Relaxed structures: CoAu3

One point defect at a time was put into CoAu3: Co vacancy; B interstitial. The perfect cell has 32 atoms. Its lattice was held, and the atoms relaxed.

CoAu3 (Pm-3m), spin-polarized, relaxed in PBEsol (GPAW):
{"group": "Pm-3m", "cell": {"a": 3.991}, "sites": [["Au", "3c", 0, 0.5, 0.5], ["Co", "1a", 0, 0, 0]]}

A neutral Co vacancy in CoAu3 (Pm-3m), 32-atom cell, spin-polarized, relaxed in PBEsol (GPAW):
{"group": "Pm-3m", "cell": {"a": 7.983}, "sites": [["Au", "12i", 0, 0.2491, 0.2491], ["Au", "12j", 0.2493, 0.2493, 0.5], ["Co", "1b", 0.5, 0.5, 0.5], ["Co", "3c", 0, 0.5, 0.5], ["Co", "3d", 0, 0, 0.5]]}

A neutral B interstitial in CoAu3 (Pm-3m), 32-atom cell, spin-polarized, relaxed in PBEsol (GPAW):
{"group": "P4/mmm", "cell": {"a": 7.983, "c": 7.983}, "sites": [["Au", "4l", 0, 0.2425, 0], ["Au", "4m", 0, 0.2505, 0.5], ["Au", "4n", 0.2283, 0.5, 0], ["Au", "4o", 0.2521, 0.5, 0.5], ["Au", "8r", 0.25, 0.25, 0.2516], ["B", "1c", 0.5, 0.5, 0], ["Co", "2g", 0, 0, 0.2537], ["Co", "2h", 0.5, 0.5, 0.2416], ["Co", "4i", 0, 0.5, 0.2551]]}
